TiRuRhCo (Pmmm)

TiRuRhCo was derived from TaRuRhCo (Pmmm; itself made from TaRu3 by substitution) by replacing Ta by Ti.

How was it computed?
PBEsol: plane-wave DFT (VASP), gave the structure
SevenNet-0: machine-learned potential, relaxed for itself

Computing times, on virtual CPUs of a shared server
Method | k-points | One run
PBEsol (VASP) | 9×9×9 | 81 s on 1 CPU
rSCAN (VASP) | 9×9×9 | 5 min on 1 CPU
SevenNet-0 | n/a | under 1 s on 1 CPU
One run is the wall time to compute the 4-atom cell from scratch, at fixed geometry with those k-points, plus any analysis of its bands, orbitals and charges, which differs between methods.

The density of states is a broadened average over interpolated bands, and can be 20% or more from the value at the Fermi level itself. The properties listed below are for a state with no moment on Co.

Where are the atoms?
The crystal is orthorhombic (Pmmm). Its primitive cell in extended XYZ format, in Å:
4
Lattice="0 0 3.743 -3.7833 0 0 0 -3.6274 0" pbc="T T T"
Co 0 -1.814 0
Ru 0 0 1.871
Rh -1.892 0 0
Ti -1.892 -1.814 1.871

What does the calculation predict?
Method | Formation energy (eV/atom) | Volume per atom (Å³) | Bulk modulus (GPa) | Density of states within 0.4 eV of E_F (states/eV per atom)
PBEsol | −0.361 | 12.84 | n/a | 1.15
SevenNet-0 | −0.387 | 13.49 | 212 | n/a

It has no band gap in PBEsol, and the states at the Fermi level are mainly Co d and Ru d.

What is known of its stability?
At 0 K, SevenNet-0 finds it unstable, with imaginary vibration in a supercell of 32 atoms (down to 27i cm⁻¹).